Relaxed structures: Ag4Cu3

Films of Ag4Cu3 were cut with (100) or (110) faces. Each has the bulk's composition, and bare surfaces. The in-plane lattice was held at the bulk's, and all atoms relaxed.

Ag4Cu3 (C2/m), relaxed in r2SCAN+SOC:
{"group": "C2/m", "cell": {"a": 9.525, "b": 2.869, "c": 7.589, "beta": 91.0}, "sites": [["Ag", "4i", 0.0953, 0.5, 0.7396], ["Ag", "4i", 0.1358, 0, 0.4102], ["Cu", "2a", 0, 0, 0], ["Cu", "4i", 0.1939, 0.5, 0.1126]]}

The (100) surface of Ag4Cu3 (C2/m), 9.4 Å film, relaxed in r2SCAN:
14
Lattice="7.5946 0 0 0 2.8703 0 0 0 21.3939" pbc="T T F"
Cu 6.714 0 6.823
Ag 4.382 1.435 6.869
Ag 1.883 0 7.275
Cu 0.062 1.435 8.572
Ag 5.396 0 9.106
Ag 2.949 1.435 9.579
Cu 0.832 0 10.401
Cu 6.551 1.435 10.993
Ag 4.434 0 11.815
Ag 1.988 1.435 12.288
Cu 7.322 0 12.822
Ag 5.5 1.435 14.119
Ag 3.002 0 14.525
Cu 0.669 1.435 14.571

The (100) surface of Ag4Cu3 (C2/m), 9.4 Å film, relaxed in PBEsol:
14
Lattice="7.532 0 0 0 2.8414 0 0 0 21.3939" pbc="T T F"
Cu 6.641 0 6.834
Ag 4.324 1.421 6.91
Ag 1.861 0 7.328
Cu 0.042 1.421 8.588
Ag 5.34 0 9.113
Ag 2.935 1.421 9.594
Cu 0.838 0 10.406
Cu 6.484 1.421 10.988
Ag 4.388 0 11.8
Ag 1.982 1.421 12.281
Cu 7.281 0 12.805
Ag 5.461 1.421 14.066
Ag 2.998 0 14.484
Cu 0.682 1.421 14.56

The (100) surface of Ag4Cu3 (C2/m), 9.4 Å film, relaxed in r2SCAN+SOC:
14
Lattice="7.5914 0 0 0 2.8691 0 0 0 21.3939" pbc="T T F"
Cu 6.711 0 6.822
Ag 4.379 1.435 6.87
Ag 1.882 0 7.276
Cu 0.061 1.435 8.572
Ag 5.393 0 9.106
Ag 2.948 1.435 9.579
Cu 0.833 0 10.402
Cu 6.548 1.435 10.992
Ag 4.432 0 11.815
Ag 1.987 1.435 12.288
Cu 7.319 0 12.822
Ag 5.498 1.435 14.118
Ag 3.001 0 14.524
Cu 0.669 1.435 14.572

The (110) surface of Ag4Cu3 (C2/m), 10.9 Å film, relaxed in r2SCAN:
28
Lattice="7.5946 -0.0085 0 -0.076 4.9737 0 0 0 23.3701" pbc="T T F"
Ag 1.772 4.441 6.544
Cu 6.859 3.63 7.037
Ag 3.014 2.022 7.165
Cu 0.01 0.993 7.595
Ag 4.41 4.528 7.743
Ag 5.505 2.048 8.583
Cu 0.933 3.003 8.607
Ag 2.046 0.412 9.211
Cu 6.621 4.418 9.388
Ag 3.177 2.919 9.966
Cu 7.521 1.563 10.303
Ag 4.544 0.411 10.674
Cu 0.792 3.828 11.072
Ag 5.632 2.936 11.428
Ag 1.958 1.188 11.942
Cu 6.798 0.296 12.298
Ag 3.046 3.713 12.696
Cu 0.069 2.561 13.067
Ag 4.413 1.205 13.404
Cu 0.893 4.68 13.982
Ag 5.544 3.712 14.159
Cu 6.657 1.121 14.763
Ag 2.085 2.076 14.787
Ag 3.104 4.57 15.627
Cu -0.015 3.14 15.775
Ag 4.576 2.102 16.205
Cu 0.731 0.494 16.333
Ag 5.742 4.656 16.826

The (110) surface of Ag4Cu3 (C2/m), 10.9 Å film, relaxed in PBEsol:
28
Lattice="7.532 0.0001 0 -0.0698 4.9288 0 0 0 23.3701" pbc="T T F"
Ag 1.777 4.405 6.599
Cu 6.8 3.598 7.074
Ag 3.005 2.005 7.217
Cu 0.014 0.986 7.626
Ag 4.373 4.489 7.801
Ag 5.462 2.029 8.623
Cu 0.943 2.984 8.635
Ag 2.033 0.417 9.235
Cu 6.561 4.382 9.419
Ag 3.161 2.897 9.982
Cu 7.465 1.564 10.316
Ag 4.492 0.412 10.687
Cu 0.809 3.8 11.086
Ag 5.58 2.908 11.435
Ag 1.952 1.187 11.935
Cu 6.723 0.296 12.284
Ag 3.04 3.683 12.683
Cu 0.067 2.532 13.054
Ag 4.371 1.198 13.388
Cu 0.901 4.642 13.951
Ag 5.499 3.679 14.135
Cu 6.589 1.111 14.735
Ag 2.07 2.066 14.747
Ag 3.09 4.535 15.57
Cu -0.014 3.109 15.744
Ag 4.527 2.09 16.153
Cu 0.732 0.498 16.296
Ag 5.685 4.619 16.771

The (110) surface of Ag4Cu3 (C2/m), 10.9 Å film, relaxed in r2SCAN+SOC:
28
Lattice="7.5914 -0.0085 0 -0.076 4.9723 0 0 0 23.3701" pbc="T T F"
Ag 1.774 4.441 6.547
Cu 6.857 3.628 7.038
Ag 3.013 2.022 7.171
Cu 0.011 0.991 7.598
Ag 4.41 4.527 7.741
Ag 5.503 2.047 8.584
Cu 0.933 3.003 8.609
Ag 2.047 0.412 9.213
Cu 6.616 4.416 9.388
Ag 3.176 2.918 9.967
Cu 7.517 1.561 10.303
Ag 4.541 0.412 10.676
Cu 0.791 3.827 11.071
Ag 5.63 2.936 11.429
Ag 1.957 1.187 11.941
Cu 6.796 0.296 12.299
Ag 3.045 3.71 12.694
Cu 0.07 2.562 13.067
Ag 4.411 1.205 13.403
Cu 0.895 4.679 13.982
Ag 5.54 3.711 14.157
Cu 6.654 1.12 14.761
Ag 2.084 2.076 14.786
Ag 3.101 4.568 15.629
Cu -0.015 3.14 15.772
Ag 4.574 2.101 16.2
Cu 0.73 0.495 16.332
Ag 5.737 4.654 16.823
